Relaxed structures: RbNbCl6

Films of RbNbCl6 with (11-20) faces were cut to different thicknesses. Each has the bulk's composition, and bare surfaces. Indices refer to the conventional cell of the ordered crystal (R-3). The in-plane lattice was held at the bulk's, and all atoms relaxed.

RbNbCl6 (R-3), relaxed in HSE06 (VASP):
{"group": "R-3", "cell": {"a": 9.863, "c": 8.702}, "sites": [["Cl", "18f", 0.0666, 0.8481, 0.6572], ["Nb", "3b", 0, 0, 0.5], ["Rb", "3a", 0, 0, 0]]}

RbNbCl6 (R-3), relaxed in PBEsol (GPAW):
{"group": "R-3", "cell": {"a": 9.366, "c": 8.522}, "sites": [["Cl", "18f", 0.0582, 0.831, 0.6605], ["Nb", "3b", 0, 0, 0.5], ["Rb", "3a", 0, 0, 0]]}

RbNbCl6 (R-3), relaxed in r2SCAN (VASP):
{"group": "R-3", "cell": {"a": 9.481, "c": 8.654}, "sites": [["Cl", "18f", 0.059, 0.8332, 0.659], ["Nb", "3b", 0, 0, 0.5], ["Rb", "3a", 0, 0, 0]]}

RbNbCl6 (R-3), relaxed in LDA (SIESTA):
{"group": "R-3", "cell": {"a": 9.042, "c": 8.335}, "sites": [["Cl", "18f", 0.0522, 0.8197, 0.6639], ["Nb", "3b", 0, 0, 0.5], ["Rb", "3a", 0, 0, 0]]}

The (11-20) surface of RbNbCl6 (R-3), 4.7 Å film, relaxed in HSE06 (VASP):
8
Lattice="6.3886 -0.0673 0 -2.3508 7.7826 0 0 0 16.7072" pbc="T T F"
Cl 4.547 0.887 6.668
Cl -0.614 6.895 6.724
Cl 2.078 5.729 8.273
Nb 3.194 -0.034 8.354
Cl 1.959 1.987 8.434
Rb -1.175 3.891 8.354
Cl 4.652 0.821 9.984
Cl -0.51 6.828 10.039

The (11-20) surface of RbNbCl6 (R-3), 4.7 Å film, relaxed in PBEsol (GPAW):
8
Lattice="6.1073 0.0098 0 -2.1559 7.5404 0 0 0 16.7072" pbc="T T F"
Cl 4.157 1.056 6.56
Cl -0.839 6.907 6.917
Cl 2.008 5.503 7.867
Nb 3.054 0.005 8.354
Rb -1.078 3.77 8.354
Cl 1.944 2.047 8.84
Cl 4.79 0.643 9.79
Cl -0.206 6.494 10.147

The (11-20) surface of RbNbCl6 (R-3), 4.7 Å film, relaxed in r2SCAN (VASP):
8
Lattice="6.1881 0.017 0 -2.1756 7.6498 0 0 0 16.7072" pbc="T T F"
Cl 4.218 1.045 6.552
Cl -0.813 6.994 6.904
Cl 2.043 5.599 7.906
Nb 3.094 0.009 8.354
Rb -1.088 3.825 8.354
Cl 1.97 2.068 8.802
Cl 4.825 0.673 9.803
Cl -0.206 6.622 10.156

The (11-20) surface of RbNbCl6 (R-3), 9.4 Å film, relaxed in HSE06 (VASP):
16
Lattice="6.3886 -0.0673 0 -2.3508 7.7826 0 0 0 21.4223" pbc="T T F"
Cl 4.318 0.941 6.326
Cl -0.946 7.08 6.769
Cl 1.863 5.67 7.745
Nb 3.18 -0.026 8.096
Cl 2.137 2.044 8.546
Rb 5.186 3.845 8.694
Cl 4.97 0.583 9.55
Cl -0.266 6.854 10.02
Cl 3.129 4.753 11.402
Cl 0.243 3.241 11.872
Rb -2.323 7.761 12.728
Cl 3.077 1.78 12.877
Nb 2.033 3.85 13.326
Cl 1 5.936 13.677
Cl 3.808 4.527 14.653
Cl 0.896 2.883 15.096

The (11-20) surface of RbNbCl6 (R-3), 9.4 Å film, relaxed in PBEsol (GPAW):
16
Lattice="6.1073 0.0098 0 -2.1559 7.5404 0 0 0 21.4223" pbc="T T F"
Cl 4.168 1.071 6.449
Cl -0.87 6.907 6.89
Cl 1.966 5.487 7.742
Nb 3.08 0.013 8.216
Rb 5.001 3.798 8.638
Cl 2.023 2.054 8.762
Cl 4.905 0.584 9.626
Cl -0.107 6.576 10.126
Cl 2.981 4.745 11.296
Cl 0.125 3.196 11.796
Cl 3.006 1.726 12.66
Rb -2.128 7.523 12.785
Nb 1.949 3.767 13.206
Cl 0.908 5.833 13.68
Cl 3.744 4.413 14.532
Cl 0.862 2.709 14.973

The (11-20) surface of RbNbCl6 (R-3), 9.4 Å film, relaxed in r2SCAN (VASP):
16
Lattice="6.1881 0.017 0 -2.1756 7.6498 0 0 0 21.4223" pbc="T T F"
Cl 4.199 1.067 6.43
Cl -0.872 7.018 6.892
Cl 1.98 5.586 7.745
Nb 3.114 0.016 8.214
Rb 5.072 3.864 8.63
Cl 2.058 2.073 8.758
Cl 4.951 0.599 9.624
Cl -0.099 6.684 10.135
Cl 3.023 4.808 11.287
Cl 0.149 3.243 11.799
Cl 3.042 1.769 12.664
Rb -2.147 7.628 12.792
Nb 1.987 3.826 13.208
Cl 0.944 5.906 13.677
Cl 3.797 4.474 14.53
Cl 0.901 2.775 14.992

The (11-20) surface of RbNbCl6 (R-3), 9.4 Å film, relaxed in LDA (SIESTA):
16
Lattice="5.9145 0.0397 0 -2.0505 7.3433 0 0 0 21.4223" pbc="T T F"
Cl 3.997 1.112 6.589
Cl -0.95 6.789 7.114
Cl 1.902 5.308 7.808
Nb 2.958 0.033 8.374
Rb 4.872 3.73 8.634
Cl 1.954 2.068 9.006
Cl 4.846 0.559 9.702
Cl -0.044 6.357 10.288
Cl 2.883 4.698 11.135
Cl 0.043 3.152 11.721
Cl 2.935 1.643 12.416
Rb -2.033 7.325 12.788
Nb 1.931 3.678 13.048
Cl 0.936 5.747 13.615
Cl 3.788 4.266 14.308
Cl 0.892 2.6 14.833

The (11-20) surface of RbNbCl6 (R-3), 14.1 Å film, relaxed in HSE06 (VASP):
24
Lattice="6.3886 -0.0673 0 -2.3508 7.7826 0 0 0 26.1374" pbc="T T F"
Cl 4.373 0.99 6.31
Cl -0.884 7.112 6.671
Cl 1.909 5.687 7.653
Nb 3.213 -0.021 8.059
Rb -1.157 3.888 8.439
Cl 2.157 2.044 8.511
Cl 4.978 0.566 9.532
Cl -0.267 6.82 9.926
Cl 3.108 4.82 11.219
Cl 0.2 3.244 11.705
Cl 3.033 1.791 12.616
Rb 0 0 13.069
Nb 2.019 3.858 13.069
Cl 1.004 5.924 13.522
Cl 3.838 4.471 14.432
Cl 0.93 2.895 14.918
Cl 4.305 0.895 16.212
Cl -0.94 7.149 16.606
Cl 1.881 5.671 17.626
Rb 5.195 3.828 17.699
Nb 0.824 7.737 18.078
Cl 2.129 2.028 18.484
Cl 4.921 0.603 19.466
Cl -0.335 6.726 19.827

The (11-20) surface of RbNbCl6 (R-3), 14.1 Å film, relaxed in PBEsol (GPAW):
24
Lattice="6.1073 0.0098 0 -2.1559 7.5404 0 0 0 26.1374" pbc="T T F"
Cl 4.221 1.124 6.439
Cl -0.82 6.955 6.801
Cl 1.994 5.557 7.749
Nb 3.083 0.079 8.19
Rb -1.08 3.846 8.494
Cl 2 2.127 8.665
Cl 4.85 0.666 9.649
Cl -0.174 6.652 10.058
Cl 3.028 4.782 11.217
Cl 0.14 3.185 11.721
Cl 2.992 1.718 12.557
Rb 0 0 13.069
Nb 1.976 3.775 13.069
Cl 0.96 5.832 13.58
Cl 3.811 4.365 14.417
Cl 0.923 2.768 14.92
Cl 4.126 0.899 16.079
Cl -0.899 6.884 16.489
Cl 1.952 5.423 17.473
Rb 5.032 3.704 17.644
Nb 0.869 7.471 17.948
Cl 1.958 1.993 18.388
Cl 4.771 0.596 19.337
Cl -0.27 6.426 19.698

The (11-20) surface of RbNbCl6 (R-3), 14.1 Å film, relaxed in r2SCAN (VASP):
24
Lattice="6.1881 0.017 0 -2.1756 7.6498 0 0 0 26.1374" pbc="T T F"
Cl 4.234 1.115 6.42
Cl -0.839 7.065 6.838
Cl 2.002 5.63 7.714
Nb 3.127 0.056 8.196
Rb -1.074 3.868 8.508
Cl 2.066 2.119 8.718
Cl 4.941 0.627 9.628
Cl -0.123 6.719 10.086
Cl 3.045 4.845 11.199
Cl 0.14 3.247 11.739
Cl 3.012 1.763 12.538
Rb 0 0 13.069
Nb 2.006 3.833 13.069
Cl 1.001 5.903 13.599
Cl 3.872 4.42 14.398
Cl 0.968 2.822 14.939
Cl 4.135 0.948 16.052
Cl -0.928 7.039 16.509
Cl 1.947 5.548 17.419
Rb 5.086 3.799 17.629
Nb 0.885 7.61 17.941
Cl 2.01 2.036 18.424
Cl 4.852 0.602 19.3
Cl -0.221 6.552 19.717

The (11-20) surface of RbNbCl6 (R-3), 14.1 Å film, relaxed in LDA (SIESTA):
24
Lattice="5.9145 0.0397 0 -2.0505 7.3433 0 0 0 26.1374" pbc="T T F"
Cl 4.051 1.102 6.704
Cl -0.905 6.788 7.197
Cl 1.936 5.309 7.924
Nb 2.987 0.034 8.485
Rb -1.006 3.688 8.688
Cl 1.976 2.078 9.081
Cl 4.851 0.56 9.836
Cl -0.055 6.37 10.379
Cl 2.906 4.726 11.199
Cl 0.035 3.133 11.8
Cl 2.911 1.644 12.473
Rb 0 0 13.069
Nb 1.932 3.692 13.069
Cl 0.953 5.739 13.664
Cl 3.829 4.25 14.338
Cl 0.958 2.657 14.938
Cl 3.919 1.013 15.758
Cl -0.988 6.823 16.301
Cl 1.888 5.306 17.056
Rb 4.87 3.695 17.45
Nb 0.877 7.349 17.653
Cl 1.928 2.075 18.213
Cl 4.769 0.595 18.94
Cl -0.187 6.281 19.433
